Tetragonal Th4Fe3SnN4As4 from first principles

This crystal was derived from ThFeNAs (P4/nmm) by replacing 25% of the Fe by Sn in an ordered pattern.

We optimised the atoms and lattice with plane-wave PBEsol in VASP, keeping the symmetry. We then ran the hybrid HSE06 (VASP) and r2SCAN (VASP) on the result. For comparison we relaxed it with the machine-learned potential MACE-MPA-0.

Computing times, on virtual CPUs of a shared AMD EPYC server
Method | k-points | One run
PBEsol (VASP) | 6×6×6 | 13 min on 16 CPUs
r2SCAN (VASP) | 6×6×6 | 35 min on 12 CPUs
HSE06 (VASP) | 3×3×3 | 61 min on 16 CPUs
MACE-MPA-0 | n/a | under 1 s on 1 CPU
One run is the wall time to compute the 16-atom cell from scratch, at fixed geometry with those k-points, plus any analysis of its bands, orbitals and charges, which differs between methods.

The density of states is a broadened average over interpolated bands, and can be 20% or more from the value at the Fermi level itself. The spins were started parallel, and another order may lie lower.

Property | Method and value
Formation energy (eV/atom) | MACE-MPA-0 gives −0.990
Spin moment per atom (μB) | HSE06 gives 0.60, r2SCAN gives 0.53
Volume per atom (Å³) | MACE-MPA-0 gives 17.60
Bulk modulus (GPa) | MACE-MPA-0 gives 74
Density of states within 0.4 eV of E_F (states/eV per atom) | r2SCAN gives 0.38

At 0 K, MACE-MPA-0 finds no imaginary vibration in a supercell of 64 atoms.

data_Th4Fe3SnN4As4
_symmetry_space_group_name_H-M 'I-42m'
_symmetry_Int_Tables_number 121
_cell_length_a 5.7
_cell_length_b 5.7
_cell_length_c 17.471
_cell_angle_alpha 90
_cell_angle_beta 90
_cell_angle_gamma 90
loop_
_atom_site_label
_atom_site_fract_x
_atom_site_fract_y
_atom_site_fract_z
N1 0 0 0.2484
N2 0 0.5 0.25
Sn1 0 0 0
Fe1 0 0 0.5
Fe2 0 0.5 0
As1 0.2809 0.2809 0.0832
Th1 0.2489 0.2489 0.3163